Relaxed structures: CoAl7

One point defect at a time was put into CoAl7: Al vacancy (site 1 of 4); Co-on-Al antisite (site 4 of 4). The perfect cell has 32 atoms. Its lattice was held, and the atoms relaxed.

CoAl7 (P-6m2), spin-polarized, relaxed in PBEsol (VASP):
{"group": "P-6m2", "cell": {"a": 2.806, "c": 17.776}, "sites": [["Al", "1c", "1/3", "2/3", 0], ["Al", "2g", 0, 0, 0.2647], ["Al", "2i", "2/3", "1/3", 0.1332], ["Al", "2i", "2/3", "1/3", 0.3985], ["Co", "1d", "1/3", "2/3", 0.5]]}

A neutral Al vacancy (site 1 of 4) in CoAl7 (P-6m2), 32-atom cell, spin-polarized, relaxed in PBEsol (VASP):
{"group": "P3m1", "cell": {"a": 5.612, "c": 17.776}, "sites": [["Al", "1a", 0, 0, 0.1337], ["Al", "1a", 0, 0, 0.3909], ["Al", "1a", 0, 0, 0.8676], ["Al", "1b", "1/3", "2/3", 0.9985], ["Al", "1c", "2/3", "1/3", 0.2682], ["Al", "1c", "2/3", "1/3", 0.7321], ["Al", "3d", 0.1655, 0.3309, 0.7335], ["Al", "3d", 0.1684, 0.3368, 0.2654], ["Al", "3d", 0.3335, 0.1667, 0.9994], ["Al", "3d", 0.5003, 0.0007, 0.8656], ["Al", "3d", 0.5005, 0.001, 0.1337], ["Al", "3d", 0.5008, 0.0016, 0.6004], ["Al", "3d", 0.501, 0.0021, 0.4026], ["Co", "1b", "1/3", "2/3", 0.5027], ["Co", "3d", 0.2976, 0.1488, 0.5012]]}

A neutral Co-on-Al antisite (site 4 of 4) in CoAl7 (P-6m2), 32-atom cell, spin-polarized, relaxed in PBEsol (VASP):
{"group": "P-6m2", "cell": {"a": 5.612, "c": 17.776}, "sites": [["Al", "2h", "1/3", "2/3", 0.2614], ["Al", "2i", "2/3", "1/3", 0.1337], ["Al", "2i", "2/3", "1/3", 0.3978], ["Al", "3j", 0.5043, 0.0086, 0], ["Al", "6n", 0.1636, 0.3271, 0.1237], ["Al", "6n", 0.1672, 0.3344, 0.3981], ["Al", "6n", 0.3305, 0.1653, 0.2616], ["Co", "1a", 0, 0, 0], ["Co", "1b", 0, 0, 0.5], ["Co", "3k", 0.5005, 0.0009, 0.5]]}
